Magnetic moments of Sr3CoNbO7 (Aea2)

The starting structure is Materials Project mp-1284602.

VASP relaxed the atoms and the lattice in PBE+U, with PBE PAW potentials (O, Co, Sr_sv, Nb_pv), a 520 eV cutoff, Gaussian smearing of 0.05 eV, U = 3.32 eV on Co d and 4×4×4 k-points along the computed cell's own vectors. r2SCAN was run once at that geometry, with no U, from the same starting spins. The spins are collinear and spin–orbit coupling is left out, so no moment has an orbital part. An atom's moment is the part within a sphere round it, so the atoms' moments needn't add up to the cell's. In a test, such moments on V to Ni lay typically 0.2 to 0.4 μB from measured ordered moments. In a test, a search of spin orders like the one below ended with antiparallel spins for three in four known antiferromagnets, and with parallel ones for seven in eight ferromagnets.

Computing times, on virtual CPUs of a shared Intel Xeon server
Method | k-points | Work | Runs | Total CPU time
PBE+U (VASP) | 4×4×4 | 1 cell of 24 atoms, relaxed | 28 | 18 h
r2SCAN (VASP) | 4×4×4 | 1 cell of 24 atoms, fixed geometry | 1 | 88 min
A total includes any relaxation, mostly from another method's geometry, and further runs for band edges, spin states, other properties or references, whose cells and meshes can differ.

The PBE+U formation energy is against the pure elements, each relaxed by the same method but with no U on Co. It includes the fitted corrections of Wang et al. (2021) that the Materials Project uses: −0.687 eV for each O and −1.638 eV for each Co. In a test on known compounds, such values lay typically 0.05 eV per atom from measured enthalpies, and over 0.18 in one case of ten. It doesn't show whether the crystal is stable against other compounds.

The crystal is orthorhombic (Aea2). Its 24-atom cell in POSCAR format:
Sr3CoNbO7
1.0
0 -5.538 0
5.5392 0 0
0 2.769 10.8962
O Co Sr Nb
14 2 6 2
Direct
0.5083 0 0.0165
0.0083 0.5 0.0165
0.8029 0.5 0.6058
0.3029 0 0.6058
0.6932 0 0.3863
0.1932 0.5 0.3863
0.1423 0.7359 0.8083
0.666 0.2641 0.8083
0.6423 0.7641 0.8083
0.166 0.2359 0.8083
0.2905 0.8092 0.199
0.9086 0.1908 0.199
0.7905 0.6908 0.199
0.4086 0.3092 0.199
0.8947 0.5 0.7895
0.3947 0 0.7895
0.6945 0.5 0.389
0.1945 0 0.389
0.8193 0 0.6386
0.3193 0.5 0.6386
0.983 0 0.966
0.483 0.5 0.966
0.5964 0 0.1928
0.0964 0.5 0.1928

Spin moments in μB, in the same order of atoms:
PBE+U: −0.02 0.02 0.13 −0.13 0.00 0.00 0.11 0.11 −0.11 −0.11 0.00 0.00 0.00 0.00 2.94 −2.94 0.01 −0.01 0.00 0.00 0.00 0.00 0.00 0.00
r2SCAN: −0.02 0.02 0.15 −0.15 0.00 0.00 0.13 0.13 −0.13 −0.13 0.00 0.00 0.00 0.00 2.87 −2.87 0.01 −0.01 0.00 0.00 0.00 0.00 0.00 0.00

Net spin moment of the 24-atom cell: PBE+U gives 0.00 μB, r2SCAN gives 0.00 μB
Formation energy: PBE+U gives −2.852 eV/atom
Volume: PBE+U gives 13.93 Å³ per atom

In PBE+U the state given has antiparallel spins that cancel, and a gap at the computed k-points. Its spins started with sizes of 4 μB on Co. The crystal was first relaxed from a start with parallel spins, and one other pattern of signs was then tried at that geometry. That lay 208 meV per atom of Co below the first state, so it was relaxed in its turn and is the one given. The first had parallel spins, with a net moment of 7.88 μB for this cell. An order that wasn't tried may lie lower. The same was done from low starting moments on Co, which ended 39 meV per atom higher, with no moment on Co. The relaxation kept the symmetry of the atoms and their starting spins. Any distortions of under 0.02 Å were then averaged out.